Relaxed structures: Ru2Ni3CuAl6

One point defect at a time was put into Ru2Ni3CuAl6: Cu-on-Al antisite (site 1 of 6); Ru vacancy (site 2 of 2). The perfect cell has 48 atoms. Its lattice was held, and the atoms relaxed.

Ru2Ni3CuAl6 (P4mm), relaxed in r2SCAN:
{"group": "P4mm", "cell": {"a": 2.951, "c": 17.195}, "sites": [["Al", "1a", 0, 0, 0.1698], ["Al", "1a", 0, 0, 0.3329], ["Al", "1a", 0, 0, 0.505], ["Al", "1a", 0, 0, 0.6648], ["Al", "1a", 0, 0, 0.8284], ["Al", "1a", 0, 0, 0.9989], ["Cu", "1b", 0.5, 0.5, 0.4184], ["Ni", "1b", 0.5, 0.5, 0.2552], ["Ni", "1b", 0.5, 0.5, 0.585], ["Ni", "1b", 0.5, 0.5, 0.7437], ["Ru", "1b", 0.5, 0.5, 0.0875], ["Ru", "1b", 0.5, 0.5, 0.9104]]}

Ru2Ni3CuAl6 (P4mm), relaxed in PBEsol:
{"group": "P4mm", "cell": {"a": 2.946, "c": 17.19}, "sites": [["Al", "1a", 0, 0, 0.1701], ["Al", "1a", 0, 0, 0.3328], ["Al", "1a", 0, 0, 0.505], ["Al", "1a", 0, 0, 0.6648], ["Al", "1a", 0, 0, 0.8281], ["Al", "1a", 0, 0, 0.999], ["Cu", "1b", 0.5, 0.5, 0.4184], ["Ni", "1b", 0.5, 0.5, 0.2552], ["Ni", "1b", 0.5, 0.5, 0.5849], ["Ni", "1b", 0.5, 0.5, 0.7437], ["Ru", "1b", 0.5, 0.5, 0.0875], ["Ru", "1b", 0.5, 0.5, 0.9105]]}

A neutral Cu-on-Al antisite (site 1 of 6) in Ru2Ni3CuAl6 (P4mm), 48-atom cell, relaxed in r2SCAN:
{"group": "I4mm", "cell": {"a": 5.903, "c": 34.39}, "sites": [["Al", "2a", 0, 0, 0.0855], ["Al", "2a", 0, 0, 0.1675], ["Al", "2a", 0, 0, 0.2475], ["Al", "2a", 0, 0, 0.3336], ["Al", "2a", 0, 0, 0.4148], ["Al", "2a", 0, 0, 0.5005], ["Al", "2a", 0, 0, 0.586], ["Al", "2a", 0, 0, 0.6676], ["Al", "2a", 0, 0, 0.7474], ["Al", "2a", 0, 0, 0.8337], ["Al", "2a", 0, 0, 0.9155], ["Al", "4b", 0, 0.5, 0.0005], ["Al", "4b", 0, 0.5, 0.0857], ["Al", "4b", 0, 0.5, 0.1675], ["Al", "4b", 0, 0.5, 0.2475], ["Al", "4b", 0, 0.5, 0.3336], ["Al", "4b", 0, 0.5, 0.4152], ["Cu", "2a", 0, 0, 0.0005], ["Cu", "8c", 0.2499, 0.2499, 0.7908], ["Ni", "8c", 0.2499, 0.2499, 0.2075], ["Ni", "8c", 0.2499, 0.2499, 0.6281], ["Ni", "8c", 0.2499, 0.2499, 0.3724], ["Ru", "8c", 0.2495, 0.2495, 0.0446], ["Ru", "8c", 0.2495, 0.2495, 0.9565]]}

A neutral Cu-on-Al antisite (site 1 of 6) in Ru2Ni3CuAl6 (P4mm), 48-atom cell, relaxed in PBEsol:
{"group": "I4mm", "cell": {"a": 5.893, "c": 34.379}, "sites": [["Al", "2a", 0, 0, 0.0855], ["Al", "2a", 0, 0, 0.1674], ["Al", "2a", 0, 0, 0.2475], ["Al", "2a", 0, 0, 0.3337], ["Al", "2a", 0, 0, 0.4148], ["Al", "2a", 0, 0, 0.5005], ["Al", "2a", 0, 0, 0.586], ["Al", "2a", 0, 0, 0.6675], ["Al", "2a", 0, 0, 0.7474], ["Al", "2a", 0, 0, 0.8338], ["Al", "2a", 0, 0, 0.9155], ["Al", "4b", 0, 0.5, 0.0005], ["Al", "4b", 0, 0.5, 0.0857], ["Al", "4b", 0, 0.5, 0.1675], ["Al", "4b", 0, 0.5, 0.2475], ["Al", "4b", 0, 0.5, 0.3337], ["Al", "4b", 0, 0.5, 0.4152], ["Cu", "2a", 0, 0, 0.0005], ["Cu", "8c", 0.2498, 0.2498, 0.7909], ["Ni", "8c", 0.2499, 0.2499, 0.2075], ["Ni", "8c", 0.2499, 0.2499, 0.3725], ["Ni", "8c", 0.2499, 0.2499, 0.628], ["Ru", "8c", 0.2493, 0.2493, 0.0445], ["Ru", "8c", 0.2494, 0.2494, 0.9565]]}

A neutral Ru vacancy (site 2 of 2) in Ru2Ni3CuAl6 (P4mm), 48-atom cell, relaxed in r2SCAN:
{"group": "I4mm", "cell": {"a": 5.903, "c": 34.39}, "sites": [["Al", "8c", 0.2462, 0.2462, 0.6659], ["Al", "8c", 0.2484, 0.2484, 0.2503], ["Al", "8c", 0.2492, 0.2492, 0.0841], ["Al", "8c", 0.2498, 0.2498, 0.3353], ["Al", "8c", 0.2499, 0.2499, 0.9975], ["Al", "8c", 0.25, 0.25, 0.4174], ["Cu", "2a", 0, 0, 0.0408], ["Cu", "2a", 0, 0, 0.5409], ["Cu", "4b", 0, 0.5, 0.0412], ["Ni", "2a", 0, 0, 0.1228], ["Ni", "2a", 0, 0, 0.3779], ["Ni", "2a", 0, 0, 0.4577], ["Ni", "2a", 0, 0, 0.6219], ["Ni", "2a", 0, 0, 0.8778], ["Ni", "2a", 0, 0, 0.9576], ["Ni", "4b", 0, 0.5, 0.1236], ["Ni", "4b", 0, 0.5, 0.3776], ["Ni", "4b", 0, 0.5, 0.4572], ["Ru", "2a", 0, 0, 0.2059], ["Ru", "2a", 0, 0, 0.2949], ["Ru", "2a", 0, 0, 0.7939], ["Ru", "4b", 0, 0.5, 0.2064], ["Ru", "4b", 0, 0.5, 0.2938]]}

A neutral Ru vacancy (site 2 of 2) in Ru2Ni3CuAl6 (P4mm), 48-atom cell, relaxed in PBEsol:
{"group": "I4mm", "cell": {"a": 5.893, "c": 34.379}, "sites": [["Al", "8c", 0.2454, 0.2454, 0.666], ["Al", "8c", 0.2489, 0.2489, 0.0842], ["Al", "8c", 0.2494, 0.2494, 0.2501], ["Al", "8c", 0.2495, 0.2495, 0.3354], ["Al", "8c", 0.25, 0.25, 0.4975], ["Al", "8c", 0.25, 0.25, 0.4173], ["Cu", "2a", 0, 0, 0.0408], ["Cu", "2a", 0, 0, 0.541], ["Cu", "4b", 0, 0.5, 0.0412], ["Ni", "2a", 0, 0, 0.123], ["Ni", "2a", 0, 0, 0.3779], ["Ni", "2a", 0, 0, 0.4577], ["Ni", "2a", 0, 0, 0.6217], ["Ni", "2a", 0, 0, 0.8778], ["Ni", "2a", 0, 0, 0.9576], ["Ni", "4b", 0, 0.5, 0.1237], ["Ni", "4b", 0, 0.5, 0.3776], ["Ni", "4b", 0, 0.5, 0.4573], ["Ru", "2a", 0, 0, 0.2058], ["Ru", "2a", 0, 0, 0.2947], ["Ru", "2a", 0, 0, 0.794], ["Ru", "4b", 0, 0.5, 0.2064], ["Ru", "4b", 0, 0.5, 0.2937]]}
